Crystal record: TiVCr4 (F-43m)

TiVCr4 was modelled from TiTaCr4 (F-43m) by replacing Ta by V.

The geometry is from r2SCAN (our DFT code, 500 eV cutoff) under symmetry constraints. Single-point runs followed with RPA@r2SCAN (VASP). Values from the hybrid HSE06 (our DFT code) and PBEsol (our DFT code) follow a separate relaxation.

Computing times, on virtual CPUs of a shared AMD EPYC server
Method | k-points | One run
r2SCAN (our DFT code) | 9×9×9 | 35 s on 1 CPU
r2SCAN (VASP) | 9×9×9 | not given
PBEsol (our DFT code) | 9×9×9 | 27 s on 1 CPU
MS-PBEl (VASP) | 9×9×9 | not given
revTPSS (VASP) | 9×9×9 | not given
HSE06 (our DFT code) | 7×7×7 | 97 s on 4 CPUs
RPA@r2SCAN (VASP) | n/a | not given
PBEsol+DMFT (w2dynamics) | 16×16×16 | not given
One run is the wall time to compute the 6-atom cell from scratch, at fixed geometry with those k-points, plus any analysis of its bands, orbitals and charges, which differs between methods. The RPA's time for a cell covers about twenty starts of its program, on the primitive cell and several k-meshes, which count as one run. DMFT's k-points and times are for primitive cells, which can have fewer atoms, and one run covers its bands and all the iterations of its loop.

The properties listed below are for a state with no moment on Cr. The RPA's numerical error is about 5 meV per atom in a crystal with a clear gap and 15 in one without, or at times three times that, so it doesn't resolve smaller differences. Its formation energies count from magnetic elements whose own energies can be 0.1 to 0.2 eV per atom off. HSE06 tends to make a metal's bands too wide and its moments too large, so a GGA is often nearer to measurement. The density of states is a broadened average over interpolated bands, and can be 20% or more from the value at the Fermi level itself.

Property | r2SCAN | HSE06 | PBEsol | RPA@r2SCAN
Formation energy (eV/atom) | 0.142 | 0.675 | −0.044 | −0.037
Volume per atom (Å³) | 12.77 | 12.48 | 12.55 | n/a
Bulk modulus (GPa) | n/a | 248 | 230 | n/a
Density of states at E_F (states/eV per atom) | 0.63 | 0.43 | 0.73 | n/a
Shear modulus (GPa) | n/a | 80 | 84 | n/a
Debye temperature from elasticity (K) | n/a | 494 | 507 | n/a
Highest phonon at Γ (cm⁻¹) | 446 | 455 | 455 | n/a

It has no band gap in r2SCAN, and the states at the Fermi level are mainly Cr d. It has none in HSE06 either. The machine-learned potential MACE-MPA-0 disagrees on the highest TO phonon at Γ, giving 316 cm⁻¹. Dynamical mean-field theory (PBEsol+DMFT in w2dynamics; U = 4.5 eV and J = 0.7 eV on Cr d; U = 3.7 eV and J = 0.57 eV on Ti d; U = 4.9 eV and J = 0.64 eV on V d) describes the paramagnet at 600 K. Such results depend on U and J. The paramagnet is a Fermi liquid. It has a mass enhancement of 1.2 and no large unscreened d moment.

At 0 K, r2SCAN finds no imaginary vibration at the zone centre. In r2SCAN it is unstable against its elements.

Cubic, F-43m (No. 216), with a = 6.742 Å
Ti 4a (0, 0, 0)
Cr 16e (0.125, 0.125, 0.625)
V 4c (1/4, 1/4, 1/4)